Relaxed structures: SnSi3Ge4

In SnSi3Ge4, one Si atom in 12 (next to 3 Ge and 1 Si) was replaced by Al or Mn. All runs used one cell of 32 atoms, in which the atoms and the lattice relaxed.

SnSi3Ge4 (P3m1), relaxed in PBE (GPAW):
{"group": "P3m1", "cell": {"a": 4.058, "c": 13.385}, "sites": [["Ge", "1a", 0, 0, 0.3618], ["Ge", "1b", "1/3", "2/3", 0.081], ["Ge", "1b", "1/3", "2/3", 0.8964], ["Ge", "1c", "2/3", "1/3", 0.8335], ["Si", "1b", "1/3", "2/3", 0.4196], ["Si", "1b", "1/3", "2/3", 0.5964], ["Si", "1c", "2/3", "1/3", 0.65], ["Sn", "1a", 0, 0, 0.1614]]}

Al substituting for Si (next to 3 Ge and 1 Si) in SnSi3Ge4 (P3m1), 1 in 12, relaxed in PBE (GPAW):
{"group": "P3m1", "cell": {"a": 8.112, "c": 13.46}, "sites": [["Al", "1a", 0, 0, 0.5809], ["Ge", "1a", 0, 0, 0.1032], ["Ge", "1a", 0, 0, 0.9189], ["Ge", "1b", "1/3", "2/3", 0.6364], ["Ge", "1c", "2/3", "1/3", 0.1677], ["Ge", "3d", 0, 0.5, 0.9208], ["Ge", "3d", 0.0001, 0.5001, 0.1036], ["Ge", "3d", 0.1673, 0.3345, 0.167], ["Ge", "3d", 0.3347, 0.1673, 0.6376], ["Si", "1a", 0, 0, 0.3999], ["Si", "1c", "2/3", "1/3", 0.351], ["Si", "3d", 0.0002, 0.5001, 0.4052], ["Si", "3d", 0.1664, 0.3329, 0.3494], ["Si", "3d", 0.5022, 0.0045, 0.5826], ["Sn", "1b", "1/3", "2/3", 0.8365], ["Sn", "3d", 0.3364, 0.1682, 0.8356]]}

Mn substituting for Si (next to 3 Ge and 1 Si) in SnSi3Ge4 (P3m1), 1 in 12, spin-polarized, relaxed in PBE (GPAW):
{"group": "P3m1", "cell": {"a": 8.132, "c": 13.367}, "sites": [["Ge", "1a", 0, 0, 0.1028], ["Ge", "1a", 0, 0, 0.9175], ["Ge", "1b", "1/3", "2/3", 0.6372], ["Ge", "1c", "2/3", "1/3", 0.1671], ["Ge", "3d", 0.0001, 0.5, 0.104], ["Ge", "3d", 0.1664, 0.3329, 0.1671], ["Ge", "3d", 0.3343, 0.1671, 0.6347], ["Ge", "3d", 0.5003, 0.0006, 0.9193], ["Mn", "1a", 0, 0, 0.5856], ["Si", "1a", 0, 0, 0.4054], ["Si", "1c", "2/3", "1/3", 0.351], ["Si", "3d", 0.0002, 0.5001, 0.4047], ["Si", "3d", 0.1663, 0.3326, 0.3514], ["Si", "3d", 0.5012, 0.0024, 0.5821], ["Sn", "1b", "1/3", "2/3", 0.838], ["Sn", "3d", 0.3349, 0.1675, 0.8352]]}
